Relaxed structures: Y3NiCu2Al3

Films of Y3NiCu2Al3 with (10-10) faces were cut to different thicknesses. Each has the bulk's composition, and bare surfaces. Indices refer to the conventional cell of the ordered crystal (P-62m). The in-plane lattice was held at the bulk's, and all atoms relaxed.

The (10-10) surface of Y3NiCu2Al3 (P-62m), 6.0 Å film, relaxed in r2SCAN:
9
Lattice="6.9705 0 0 0 4.0128 0 0 0 17.9232" pbc="T T F"
Y 2.14 0 6.627
Cu 6.91 2.006 7.11
Al 4.329 2.006 7.615
Ni 3.391 0 8.962
Y 6.295 0 8.962
Al 1.893 2.006 8.962
Al 4.329 2.006 10.309
Cu 6.91 2.006 10.813
Y 2.14 0 11.296

The (10-10) surface of Y3NiCu2Al3 (P-62m), 6.0 Å film, relaxed in PBEsol:
9
Lattice="6.9139 0 0 0 3.9758 0 0 0 17.9232" pbc="T T F"
Y 2.112 0 6.639
Cu 6.86 1.988 7.116
Al 4.301 1.988 7.607
Ni 3.362 0 8.962
Y 6.255 0 8.962
Al 1.861 1.988 8.962
Al 4.301 1.988 10.316
Cu 6.86 1.988 10.807
Y 2.112 0 11.284

The (10-10) surface of Y3NiCu2Al3 (P-62m), 12.0 Å film, relaxed in r2SCAN:
18
Lattice="6.9705 0 0 0 4.0128 0 0 0 23.911" pbc="T T F"
Y 2.202 0 6.594
Cu 6.963 2.006 7.072
Al 4.324 2.006 7.619
Y 6.313 0 8.915
Al 1.885 2.006 8.949
Ni 3.429 0 8.982
Al 4.271 2.006 10.339
Cu 6.934 2.006 10.925
Y 2.017 0 11.414
Y 5.502 0 12.497
Cu 3.449 2.006 12.986
Al 0.786 2.006 13.572
Ni 6.914 0 14.929
Y 2.828 0 14.996
Al 5.37 2.006 14.962
Al 0.839 2.006 16.292
Cu 3.478 2.006 16.839
Y 5.687 0 17.317

The (10-10) surface of Y3NiCu2Al3 (P-62m), 12.0 Å film, relaxed in PBEsol:
18
Lattice="6.9139 0 0 0 3.9758 0 0 0 23.911" pbc="T T F"
Y 2.161 0 6.633
Cu 6.905 1.988 7.105
Al 4.298 1.988 7.627
Y 6.268 0 8.941
Ni 3.402 0 9.003
Al 1.849 1.988 8.976
Al 4.25 1.988 10.364
Cu 6.886 1.988 10.936
Y 2.008 0 11.422
Y 5.465 0 12.489
Cu 3.429 1.988 12.975
Al 0.793 1.988 13.547
Ni 6.859 0 14.908
Al 5.306 1.988 14.934
Y 2.811 0 14.97
Al 0.841 1.988 16.284
Cu 3.448 1.988 16.806
Y 5.618 0 17.278

The (10-10) surface of Y3NiCu2Al3 (P-62m), 18.0 Å film, relaxed in r2SCAN:
27
Lattice="6.9705 0 0 0 4.0128 0 0 0 29.8987" pbc="T T F"
Y 2.205 0 6.572
Cu 6.961 2.006 7.032
Al 4.32 2.006 7.603
Y 6.321 0 8.885
Al 1.892 2.006 8.936
Ni 3.433 0 8.967
Al 4.288 2.006 10.316
Cu 6.942 2.006 10.906
Y 2.021 0 11.406
Y 5.531 0 12.481
Cu 3.471 2.006 12.952
Al 0.786 2.006 13.569
Y 2.851 0 14.949
Ni 6.963 0 14.949
Al 5.374 2.006 14.949
Al 0.786 2.006 16.33
Cu 3.471 2.006 16.947
Y 5.531 0 17.418
Y 2.021 0 18.493
Cu 6.942 2.006 18.993
Al 4.288 2.006 19.582
Ni 3.433 0 20.932
Y 6.321 0 21.014
Al 1.892 2.006 20.963
Al 4.32 2.006 22.296
Cu 6.961 2.006 22.867
Y 2.205 0 23.326

The (10-10) surface of Y3NiCu2Al3 (P-62m), 18.0 Å film, relaxed in PBEsol:
27
Lattice="6.9139 0 0 0 3.9758 0 0 0 29.8987" pbc="T T F"
Y 2.163 0 6.638
Cu 6.903 1.988 7.094
Al 4.294 1.988 7.638
Y 6.274 0 8.937
Ni 3.404 0 9.014
Al 1.854 1.988 8.986
Al 4.263 1.988 10.367
Cu 6.892 1.988 10.943
Y 2.009 0 11.437
Y 5.489 0 12.497
Cu 3.447 1.988 12.967
Al 0.793 1.988 13.562
Y 2.833 0 14.949
Ni 6.908 0 14.949
Al 5.311 1.988 14.949
Al 0.793 1.988 16.337
Cu 3.447 1.988 16.932
Y 5.489 0 17.401
Y 2.009 0 18.462
Cu 6.892 1.988 18.956
Al 4.263 1.988 19.532
Ni 3.404 0 20.884
Al 1.854 1.988 20.912
Y 6.274 0 20.962
Al 4.294 1.988 22.261
Cu 6.903 1.988 22.805
Y 2.163 0 23.261
